Relaxed structures: In6SbAs2P3

Films of In6SbAs2P3 with (10-10) faces were cut to different thicknesses. Each has the bulk's composition, and bare surfaces. Indices refer to the conventional cell of the ordered crystal (P31m). On the hexagonal axes of the simpler crystal in which Sb, As and P aren't told apart, (10-10) is of the type {11-20}. The in-plane lattice was held at the bulk's, and all atoms relaxed.

In6SbAs2P3 (P31m), relaxed in r2SCAN:
{"group": "P31m", "cell": {"a": 7.426, "c": 7.06}, "sites": [["As", "2b", "1/3", "2/3", 0.8729], ["In", "1a", 0, 0, 0.4745], ["In", "2b", "1/3", "2/3", 0.4963], ["In", "3c", 0, 0.3498, 0.0123], ["P", "3c", 0, 0.3381, 0.3759], ["Sb", "1a", 0, 0, 0.8725]]}

In6SbAs2P3 (P31m), relaxed in r2SCAN+D3(BJ):
{"group": "P31m", "cell": {"a": 7.389, "c": 7.028}, "sites": [["As", "2b", "1/3", "2/3", 0.8727], ["In", "1a", 0, 0, 0.4743], ["In", "2b", "1/3", "2/3", 0.4963], ["In", "3c", 0, 0.3498, 0.0125], ["P", "3c", 0, 0.3381, 0.376], ["Sb", "1a", 0, 0, 0.8722]]}

The (10-10) surface of In6SbAs2P3 (P31m), 6.5 Å film, relaxed in r2SCAN:
12
Lattice="7.4255 0 0 0 7.0598 0 0 0 17.5454" pbc="T T F"
As 5.17 0.911 6.35
P 2.362 4.445 6.491
In 2.906 6.849 6.904
In 4.561 3.349 7.042
In 5.967 0.062 8.773
Sb 1.201 1.026 8.773
In 1.265 3.891 8.773
P 6.122 4.508 8.773
In 4.561 3.349 10.504
In 2.906 6.849 10.642
P 2.362 4.445 11.054
As 5.17 0.911 11.196

The (10-10) surface of In6SbAs2P3 (P31m), 6.5 Å film, relaxed in PBE:
12
Lattice="7.5066 0 0 0 7.1405 0 0 0 17.5454" pbc="T T F"
As 5.228 0.921 6.319
P 2.39 4.496 6.466
In 2.939 6.925 6.893
In 4.609 3.387 7.031
In 6.021 0.058 8.773
Sb 1.207 1.04 8.773
In 1.289 3.944 8.773
P 6.192 4.559 8.773
In 4.609 3.387 10.515
In 2.939 6.925 10.653
P 2.39 4.496 11.079
As 5.228 0.921 11.226

The (10-10) surface of In6SbAs2P3 (P31m), 6.5 Å film, relaxed in r2SCAN+D3(BJ):
12
Lattice="7.3889 0 0 0 7.0279 0 0 0 17.5454" pbc="T T F"
As 5.159 0.904 6.345
P 2.338 4.421 6.487
In 2.893 6.819 6.897
In 4.538 3.333 7.038
In 5.936 0.065 8.773
Sb 1.201 1.024 8.773
In 1.256 3.88 8.773
P 6.086 4.488 8.773
In 4.538 3.333 10.508
In 2.893 6.819 10.648
P 2.338 4.421 11.058
As 5.159 0.904 11.2

The (10-10) surface of In6SbAs2P3 (P31m), 13.0 Å film, relaxed in r2SCAN:
24
Lattice="7.4255 0 0 0 7.0598 0 0 0 24.0463" pbc="T T F"
As 5.138 0.877 6.306
P 2.411 4.385 6.609
In 2.938 6.788 7.006
In 4.572 3.25 7.217
In 6.025 7.034 8.64
Sb 1.208 0.965 8.795
In 1.237 3.797 8.806
P 6.146 4.46 8.844
As 4.948 0.95 10.867
In 4.938 3.621 10.991
P 2.483 4.476 10.989
In 2.51 7.051 11.097
In 6.222 7.051 12.95
In 1.225 3.621 13.055
P 6.195 4.476 13.058
As 1.236 0.95 13.18
In 4.95 3.797 15.24
P 2.433 4.46 15.203
Sb 4.92 0.965 15.251
In 2.312 7.034 15.406
In 0.859 3.25 16.83
In 6.651 6.788 17.04
P 6.124 4.385 17.437
As 1.425 0.877 17.74

The (10-10) surface of In6SbAs2P3 (P31m), 13.0 Å film, relaxed in PBE:
24
Lattice="7.5066 0 0 0 7.1405 0 0 0 24.0463" pbc="T T F"
As 5.194 0.89 6.242
P 2.439 4.434 6.558
In 2.973 6.863 6.958
In 4.62 3.289 7.177
In 6.088 7.11 8.602
Sb 1.218 0.976 8.759
In 1.255 3.843 8.777
P 6.215 4.511 8.814
As 5.003 0.96 10.854
In 4.99 3.666 10.98
P 2.509 4.527 10.979
In 2.536 7.129 11.082
In 6.289 7.129 12.964
In 1.237 3.666 13.067
P 6.262 4.527 13.067
As 1.25 0.96 13.192
P 2.462 4.511 15.233
Sb 4.971 0.976 15.288
In 5.008 3.843 15.27
In 2.335 7.11 15.444
In 0.867 3.289 16.869
In 6.726 6.863 17.089
P 6.192 4.434 17.489
As 1.441 0.89 17.804

The (10-10) surface of In6SbAs2P3 (P31m), 13.0 Å film, relaxed in r2SCAN+D3(BJ):
24
Lattice="7.3889 0 0 0 7.0279 0 0 0 24.0463" pbc="T T F"
As 5.123 0.87 6.309
P 2.388 4.361 6.617
In 2.924 6.759 7.017
In 4.548 3.233 7.226
In 5.996 7.003 8.645
Sb 1.206 0.962 8.813
In 1.23 3.784 8.818
P 6.111 4.44 8.856
As 4.927 0.948 10.865
In 4.912 3.605 10.996
P 2.469 4.455 10.992
In 2.5 7.019 11.107
In 6.195 7.019 12.939
In 1.218 3.605 13.05
P 6.164 4.455 13.054
As 1.233 0.948 13.181
Sb 4.9 0.962 15.233
In 4.924 3.784 15.229
P 2.417 4.44 15.19
In 2.301 7.003 15.401
In 0.853 3.233 16.82
In 6.618 6.759 17.03
P 6.082 4.361 17.43
As 1.429 0.87 17.737

The (10-10) surface of In6SbAs2P3 (P31m), 19.5 Å film, relaxed in r2SCAN:
36
Lattice="7.4255 0 0 0 7.0598 0 0 0 30.5472" pbc="T T F"
As 5.16 0.857 6.339
P 2.424 4.357 6.666
In 2.957 6.765 7.015
In 4.585 3.222 7.272
In 6.033 7.006 8.677
Sb 1.213 0.945 8.782
In 1.251 3.776 8.869
P 6.154 4.435 8.908
As 4.955 0.929 10.898
In 4.937 3.598 11.053
P 2.481 4.45 11.061
In 2.519 7.024 11.07
In 6.22 7.029 12.986
As 1.219 0.942 13.119
In 1.22 3.601 13.147
P 6.195 4.46 13.13
Sb 4.939 0.941 15.274
In 4.92 3.752 15.274
P 2.422 4.456 15.274
In 2.333 7.022 15.274
As 1.219 0.942 17.429
In 1.22 3.601 17.401
P 6.195 4.46 17.417
In 6.22 7.029 17.561
In 4.937 3.598 19.494
P 2.481 4.45 19.487
In 2.519 7.024 19.477
As 4.955 0.929 19.649
P 6.154 4.435 21.639
In 1.251 3.776 21.679
Sb 1.213 0.945 21.765
In 6.033 7.006 21.871
In 4.585 3.222 23.275
In 2.957 6.765 23.532
P 2.424 4.357 23.881
As 5.16 0.857 24.209

The (10-10) surface of In6SbAs2P3 (P31m), 19.5 Å film, relaxed in PBE:
36
Lattice="7.5066 0 0 0 7.1405 0 0 0 30.5472" pbc="T T F"
As 5.217 0.869 6.242
P 2.45 4.401 6.584
In 2.994 6.834 6.932
In 4.634 3.258 7.203
In 6.099 7.084 8.606
Sb 1.226 0.958 8.708
In 1.267 3.824 8.81
P 6.223 4.487 8.847
As 5.01 0.94 10.851
In 4.988 3.645 11.012
P 2.506 4.504 11.02
In 2.546 7.104 11.019
In 6.289 7.106 12.964
As 1.234 0.952 13.095
In 1.231 3.646 13.126
P 6.26 4.511 13.11
Sb 4.993 0.95 15.274
In 4.97 3.794 15.274
P 2.447 4.507 15.274
In 2.362 7.099 15.274
In 1.231 3.646 17.421
P 6.26 4.511 17.437
As 1.234 0.952 17.452
In 6.289 7.106 17.584
In 4.988 3.645 19.536
P 2.506 4.504 19.527
In 2.546 7.104 19.528
As 5.01 0.94 19.696
In 1.267 3.824 21.737
P 6.223 4.487 21.7
Sb 1.226 0.958 21.839
In 6.099 7.084 21.942
In 4.634 3.258 23.345
In 2.994 6.834 23.615
P 2.45 4.401 23.963
As 5.217 0.869 24.305

The (10-10) surface of In6SbAs2P3 (P31m), 19.5 Å film, relaxed in r2SCAN+D3(BJ):
36
Lattice="7.3889 0 0 0 7.0279 0 0 0 30.5472" pbc="T T F"
As 5.146 0.849 6.359
P 2.4 4.33 6.69
In 2.944 6.733 7.038
In 4.562 3.203 7.298
In 6.004 6.976 8.699
Sb 1.212 0.942 8.81
In 1.243 3.763 8.897
P 6.119 4.415 8.937
As 4.934 0.926 10.914
In 4.911 3.582 11.074
P 2.467 4.431 11.081
In 2.508 6.993 11.09
In 6.189 6.997 12.995
As 1.214 0.94 13.129
P 6.164 4.44 13.141
In 1.213 3.585 13.157
Sb 4.915 0.939 15.274
In 4.895 3.738 15.274
P 2.408 4.435 15.274
In 2.321 6.99 15.274
As 1.214 0.94 17.419
In 1.213 3.585 17.39
P 6.164 4.44 17.406
In 6.189 6.997 17.552
In 4.911 3.582 19.473
P 2.467 4.431 19.467
In 2.508 6.993 19.457
As 4.934 0.926 19.633
In 1.243 3.763 21.65
P 6.119 4.415 21.61
Sb 1.212 0.942 21.737
In 6.004 6.976 21.848
In 4.562 3.203 23.249
In 2.944 6.733 23.509
P 2.4 4.33 23.857
As 5.146 0.849 24.188
